Computed properties of TiSi6C7 (Imm2)

The starting structure is that of SiC (F-43m), with 1/7 of the Si replaced by Ti in one ordered arrangement.

We optimised the atoms and lattice with plane-wave HSE06 in our DFT code, keeping the symmetry. For comparison we relaxed it with r2SCAN (our DFT code), the machine-learned potential PET-MAD-S 1.6 and r2SCAN+rVV10 (our DFT code).

Computing times, on virtual CPUs of a shared AMD EPYC server
Method | k-points | One run
HSE06 (our DFT code) | 8×8×8 | 2.4 min on 8 CPUs
HSE06 (VASP) | 4×4×4 | not given
r2SCAN (our DFT code) | 8×8×8 | 1.7 min on 1 CPU
r2SCAN+rVV10 (our DFT code) | 8×8×8 | 72 s on 1 CPU
HISS (our DFT code) | 4×4×4 | 1.7 min on 1 CPU
PET-MAD-S 1.6 | n/a | under 1 s on 1 CPU
PBEsol+DMFT (w2dynamics) | 12×12×12 | not given
One run is the wall time to compute the 14-atom cell from scratch, at fixed geometry with those k-points, plus any analysis of its bands, orbitals and charges, which differs between methods. Semilocal runs correct the energies, forces and stresses of HSE06 (VASP) and HISS (our DFT code) for a coarse k-mesh, and a single run's time leaves them out. DMFT's k-points and times are for primitive cells, which can have fewer atoms, and one run covers its bands and all the iterations of its loop.

The formation energy's elemental references include diamond-cubic C.

The crystal is orthorhombic (Imm2). Its primitive cell in extended XYZ format, in Å:
14
Lattice="-3.0999 0 0 0 0 -4.3927 1.55 -10.957 -2.1963" pbc="T T T"
C 0 -7.792 -4.409
C -1.55 -6.234 -2.205
C 0 -4.723 -4.402
C -1.55 -3.165 -2.213
C 0 -1.696 -4.424
C -1.55 0 -2.058
C -1.55 -9.261 -2.228
Si 0 -3.188 -3.299
Si -1.55 -1.633 -1.094
Si 0 -9.324 -3.29
Si -1.55 -7.769 -5.495
Si 0 -6.253 -3.299
Si -1.55 -4.704 -1.103
Ti 0 0 -3.31

Ti has 4 C at 1.99 to 2.03 Å; Si has 4 C at 1.87 to 1.90 Å.

At 0 K, PBEsol in our DFT code finds no imaginary vibration at the zone centre.

Property | Method and value
Formation energy (eV/atom) | HSE06 gives −0.245, r2SCAN gives −0.299, PET-MAD-S 1.6 gives −0.298, r2SCAN+rVV10 gives −0.299
Bulk modulus (GPa) | PET-MAD-S 1.6 gives 206
Shear modulus (GPa) | PET-MAD-S 1.6 gives 141